Relaxed structures: In4GaN5

In In4GaN5, a fraction x of the N atoms was replaced by As. Every composition used one cell of 10 atoms with 5 of these sites, and the atoms and the lattice relaxed.

In4GaN5 (I4/m), unstable to distortion according to a learned potential, relaxed in r2SCAN (VASP):
{"group": "I4/m", "cell": {"a": 7.237, "c": 4.607}, "sites": [["Ga", "2b", 0, 0, 0.5], ["In", "8h", 0.1006, 0.7028, 0], ["N", "2a", 0, 0, 0], ["N", "8h", 0.0901, 0.7143, 0.5]]}

In4GaAs2N3 (C2/m), unstable to distortion according to a learned potential, relaxed in PBEsol (VASP):
{"group": "C2/m", "cell": {"a": 10.659, "b": 4.674, "c": 8.07, "beta": 125.13}, "sites": [["As", "4i", 0.1453, 0.5, 0.4452], ["Ga", "2b", 0, 0.5, 0], ["In", "4i", 0.0061, 0, 0.7032], ["In", "4i", 0.2463, 0.5, 0.8355], ["N", "2a", 0, 0, 0], ["N", "4i", 0.2168, 0.5, 0.0885]]}

In4GaAs3N2 (C2/m), unstable to distortion according to a learned potential, relaxed in PBEsol (VASP):
{"group": "C2/m", "cell": {"a": 11.274, "b": 5.284, "c": 8.287, "beta": 132.22}, "sites": [["As", "2a", 0, 0, 0], ["As", "4i", 0.1059, 0.5, 0.8111], ["Ga", "2b", 0, 0.5, 0], ["In", "4i", 0.0915, 0, 0.7429], ["In", "4i", 0.2082, 0.5, 0.5688], ["N", "4i", 0.1747, 0, 0.5622]]}

In4GaAs4N (I4/m), unstable to distortion according to a learned potential, relaxed in PBEsol (VASP):
{"group": "I4/m", "cell": {"a": 8.506, "c": 5.512}, "sites": [["As", "8h", 0.0849, 0.7079, 0.5], ["Ga", "2b", 0, 0, 0.5], ["In", "8h", 0.088, 0.7451, 0], ["N", "2a", 0, 0, 0]]}

In4GaAs5 (I4/m), unstable to distortion according to a learned potential, relaxed in PBEsol (VASP):
{"group": "I4/m", "cell": {"a": 8.842, "c": 5.585}, "sites": [["As", "2a", 0, 0, 0], ["As", "8h", 0.0937, 0.7137, 0.5], ["Ga", "2b", 0, 0, 0.5], ["In", "8h", 0.0952, 0.699, 0]]}
